W3BC3 (Imm2)

This crystal was modelled from V3B4 (Immm) by replacing 75% of the B by C in an ordered pattern, then replacing V by W.

Our DFT code relaxed the cell in r2SCAN, with our DFT code's soft PAW datasets, plane waves to 500 eV, Gaussian smearing of 0.1 eV. A copy was also relaxed with the hybrid HSE06 (our DFT code), PBEsol (our DFT code) and the machine-learned potential PET-OMat-S.

Computing times, on virtual CPUs of a shared AMD EPYC server
Method | k-points | One run
r2SCAN (our DFT code) | 12×12×12 | 2.1 min on 1 CPU
r2SCAN (VASP) | 12×12×12 | not given
PBEsol (our DFT code) | 12×12×12 | 70 s on 1 CPU
r2SCAN+SOC (our DFT code) | 12×12×12 | 2 min on 2 CPUs
HSE06 (our DFT code) | 10×10×10 | 67 s on 8 CPUs
PET-OMat-S | n/a | under 1 s on 1 CPU
One run is the wall time to compute the 7-atom cell from scratch, at fixed geometry with those k-points, plus any analysis of its bands, orbitals and charges, which differs between methods.

The cell's proportions changed by 35% as it relaxed. A machine-learned potential finds that this structure, once disturbed, distorts and gains at least 416 meV per atom. The formation energy's elemental references include diamond-cubic C. HSE06 tends to make a metal's bands too wide and its moments too large, so a GGA is often nearer to measurement. The density of states is a broadened average over interpolated bands, and can be 20% or more from the value at the Fermi level itself.

The crystal is orthorhombic (Imm2). Its primitive cell in POSCAR format:
W3BC3
1.0
-2.6586 0 0
0 4.1998 0
1.3293 -2.0999 -6.3273
C B W
3 1 3
Direct
0.5648 0.5648 0.1296
0.1259 0.6259 0.2519
0.8764 0.3764 0.7529
0.4401 0.4401 0.8802
0.9932 0.9932 0.9864
0.2969 0.7969 0.5938
0.7026 0.2026 0.4052

At 0 K, PET-OMat-S finds it unstable, with imaginary vibration at the zone centre (down to 257i cm⁻¹). In r2SCAN it is unstable against its elements.

Formation energy (eV/atom): r2SCAN gives 0.782, HSE06 gives 0.848, PBEsol gives 0.721, PET-OMat-S gives 0.785
Volume per atom (Å³): r2SCAN gives 10.09, HSE06 gives 9.93, PBEsol gives 9.86, PET-OMat-S gives 10.28
Density of states at E_F (states/eV per atom): r2SCAN gives 0.49, HSE06 gives 0.44, PBEsol gives 0.52

It has no band gap in r2SCAN, and the states at the Fermi level are mainly W d. It has none in HSE06 either.